Relaxed structures: MnCoSi

Shear strain was applied to MnCoSi between [010] and [100]. The strain is the decrease of the right angle between them, in hundredths of a radian. Only the atoms relaxed in the strained cells.

MnCoSi (Pnma), +1.5% shear strain between [010] and [100], spin-polarized, relaxed in PBE (VASP):
{"group": "P2_1/c", "cell": {"a": 3.65, "b": 6.858, "c": 5.717, "beta": 90.86}, "sites": [["Co", "4e", 0.2498, 0.0588, 0.3426], ["Mn", "4e", 0.2486, 0.683, 0.4717], ["Si", "4e", 0.2511, 0.1245, 0.7339]]}

MnCoSi (Pnma), +3% shear strain between [010] and [100], spin-polarized, relaxed in PBE (VASP):
{"group": "P2_1/c", "cell": {"a": 3.65, "b": 6.858, "c": 5.718, "beta": 91.72}, "sites": [["Co", "4e", 0.2496, 0.0588, 0.3426], ["Mn", "4e", 0.2474, 0.683, 0.4717], ["Si", "4e", 0.2522, 0.1244, 0.7339]]}

MnCoSi (Pnma), +4.5% shear strain between [010] and [100], spin-polarized, relaxed in PBE (VASP):
{"group": "P2_1/c", "cell": {"a": 3.651, "b": 6.858, "c": 5.719, "beta": 92.58}, "sites": [["Co", "4e", 0.2494, 0.0589, 0.3426], ["Mn", "4e", 0.246, 0.6831, 0.4716], ["Si", "4e", 0.2533, 0.1242, 0.7338]]}
